Relaxed structures: Sc3Ru2Au

One point defect at a time was put into Sc3Ru2Au: Sc vacancy (13-fold site); Au-on-Ru antisite; C interstitial. The perfect cell has 24 atoms. Its lattice was held, and the atoms relaxed.

Sc3Ru2Au (P4/mmm), relaxed in r2SCAN+SOC:
{"group": "P4/mmm", "cell": {"a": 3.269, "c": 9.64}, "sites": [["Au", "1d", 0.5, 0.5, 0.5], ["Ru", "2h", 0.5, 0.5, 0.1674], ["Sc", "1a", 0, 0, 0], ["Sc", "2g", 0, 0, 0.318]]}

A neutral Sc vacancy (13-fold site) in Sc3Ru2Au (P4/mmm), 24-atom cell, relaxed in r2SCAN:
{"group": "I4mm", "cell": {"a": 6.535, "c": 19.344}, "sites": [["Au", "8c", 0.2439, 0.2439, 0.2474], ["Ru", "8c", 0.2496, 0.2496, 0.9168], ["Ru", "8c", 0.2496, 0.2496, 0.5849], ["Sc", "2a", 0, 0, 0.0077], ["Sc", "2a", 0, 0, 0.3413], ["Sc", "2a", 0, 0, 0.5007], ["Sc", "2a", 0, 0, 0.6564], ["Sc", "2a", 0, 0, 0.841], ["Sc", "4b", 0, 0.5, 0.0006], ["Sc", "4b", 0, 0.5, 0.1573], ["Sc", "4b", 0, 0.5, 0.3415]]}

A neutral Sc vacancy (13-fold site) in Sc3Ru2Au (P4/mmm), 24-atom cell, relaxed in PBEsol:
{"group": "I4mm", "cell": {"a": 6.476, "c": 19.195}, "sites": [["Au", "8c", 0.2421, 0.2421, 0.2471], ["Ru", "8c", 0.2495, 0.2495, 0.9169], ["Ru", "8c", 0.25, 0.25, 0.5849], ["Sc", "2a", 0, 0, 0.0075], ["Sc", "2a", 0, 0, 0.3417], ["Sc", "2a", 0, 0, 0.5008], ["Sc", "2a", 0, 0, 0.657], ["Sc", "2a", 0, 0, 0.8403], ["Sc", "4b", 0, 0.5, 0.0007], ["Sc", "4b", 0, 0.5, 0.1575], ["Sc", "4b", 0, 0.5, 0.3412]]}

A neutral Sc vacancy (13-fold site) in Sc3Ru2Au (P4/mmm), 24-atom cell, relaxed in r2SCAN+SOC:
{"group": "I4mm", "cell": {"a": 6.537, "c": 19.279}, "sites": [["Au", "8c", 0.2437, 0.2437, 0.2476], ["Ru", "8c", 0.2496, 0.2496, 0.9165], ["Ru", "8c", 0.2497, 0.2497, 0.5851], ["Sc", "2a", 0, 0, 0.0076], ["Sc", "2a", 0, 0, 0.3407], ["Sc", "2a", 0, 0, 0.5007], ["Sc", "2a", 0, 0, 0.657], ["Sc", "2a", 0, 0, 0.8402], ["Sc", "4b", 0, 0.5, 0.0006], ["Sc", "4b", 0, 0.5, 0.1579], ["Sc", "4b", 0, 0.5, 0.3409]]}

A neutral Au-on-Ru antisite in Sc3Ru2Au (P4/mmm), 24-atom cell, relaxed in r2SCAN:
{"group": "I4mm", "cell": {"a": 6.535, "c": 19.344}, "sites": [["Au", "2a", 0, 0, 0.0005], ["Au", "2a", 0, 0, 0.3285], ["Au", "2a", 0, 0, 0.5018], ["Au", "4b", 0, 0.5, 0.0003], ["Ru", "2a", 0, 0, 0.1667], ["Ru", "2a", 0, 0, 0.6668], ["Ru", "2a", 0, 0, 0.8337], ["Ru", "4b", 0, 0.5, 0.1669], ["Ru", "4b", 0, 0.5, 0.3344], ["Sc", "8c", 0.2445, 0.2445, 0.7481], ["Sc", "8c", 0.2458, 0.2458, 0.9108], ["Sc", "8c", 0.249, 0.249, 0.0908]]}

A neutral Au-on-Ru antisite in Sc3Ru2Au (P4/mmm), 24-atom cell, relaxed in PBEsol:
{"group": "I4mm", "cell": {"a": 6.476, "c": 19.195}, "sites": [["Au", "2a", 0, 0, 0.0007], ["Au", "2a", 0, 0, 0.3287], ["Au", "2a", 0, 0, 0.5016], ["Au", "4b", 0, 0.5, 0.0004], ["Ru", "2a", 0, 0, 0.1669], ["Ru", "2a", 0, 0, 0.6668], ["Ru", "2a", 0, 0, 0.8335], ["Ru", "4b", 0, 0.5, 0.167], ["Ru", "4b", 0, 0.5, 0.3342], ["Sc", "8c", 0.2446, 0.2446, 0.7482], ["Sc", "8c", 0.2457, 0.2457, 0.9108], ["Sc", "8c", 0.2491, 0.2491, 0.0907]]}

A neutral Au-on-Ru antisite in Sc3Ru2Au (P4/mmm), 24-atom cell, relaxed in r2SCAN+SOC:
{"group": "I4mm", "cell": {"a": 6.537, "c": 19.279}, "sites": [["Au", "2a", 0, 0, 0.0004], ["Au", "2a", 0, 0, 0.3286], ["Au", "2a", 0, 0, 0.502], ["Au", "4b", 0, 0.5, 0.0002], ["Ru", "2a", 0, 0, 0.1665], ["Ru", "2a", 0, 0, 0.6666], ["Ru", "2a", 0, 0, 0.834], ["Ru", "4b", 0, 0.5, 0.1667], ["Ru", "4b", 0, 0.5, 0.3345], ["Sc", "8c", 0.2445, 0.2445, 0.7482], ["Sc", "8c", 0.2462, 0.2462, 0.9112], ["Sc", "8c", 0.2491, 0.2491, 0.0904]]}

A neutral C interstitial in Sc3Ru2Au (P4/mmm), 24-atom cell, relaxed in r2SCAN:
{"group": "I4/mmm", "cell": {"a": 6.535, "c": 19.344}, "sites": [["Au", "4d", 0, 0.5, 0.25], ["Au", "4e", 0, 0, 0.2479], ["C", "2a", 0, 0, 0], ["Ru", "4e", 0, 0, 0.0933], ["Ru", "4e", 0, 0, 0.4159], ["Ru", "8g", 0, 0.5, 0.0861], ["Sc", "8h", 0.2421, 0.2421, 0.5], ["Sc", "16m", 0.2443, 0.2443, 0.3385]]}

A neutral C interstitial in Sc3Ru2Au (P4/mmm), 24-atom cell, relaxed in PBEsol:
{"group": "I4/mmm", "cell": {"a": 6.476, "c": 19.195}, "sites": [["Au", "4d", 0, 0.5, 0.25], ["Au", "4e", 0, 0, 0.2478], ["C", "2a", 0, 0, 0], ["Ru", "4e", 0, 0, 0.0942], ["Ru", "4e", 0, 0, 0.4161], ["Ru", "8g", 0, 0.5, 0.0859], ["Sc", "8h", 0.2429, 0.2429, 0.5], ["Sc", "16m", 0.244, 0.244, 0.3385]]}

A neutral C interstitial in Sc3Ru2Au (P4/mmm), 24-atom cell, relaxed in r2SCAN+SOC:
{"group": "I4/mmm", "cell": {"a": 6.537, "c": 19.279}, "sites": [["Au", "4d", 0, 0.5, 0.25], ["Au", "4e", 0, 0, 0.2482], ["C", "2a", 0, 0, 0], ["Ru", "4e", 0, 0, 0.0935], ["Ru", "4e", 0, 0, 0.4158], ["Ru", "8g", 0, 0.5, 0.0862], ["Sc", "8h", 0.2421, 0.2421, 0.5], ["Sc", "16m", 0.2444, 0.2444, 0.3382]]}
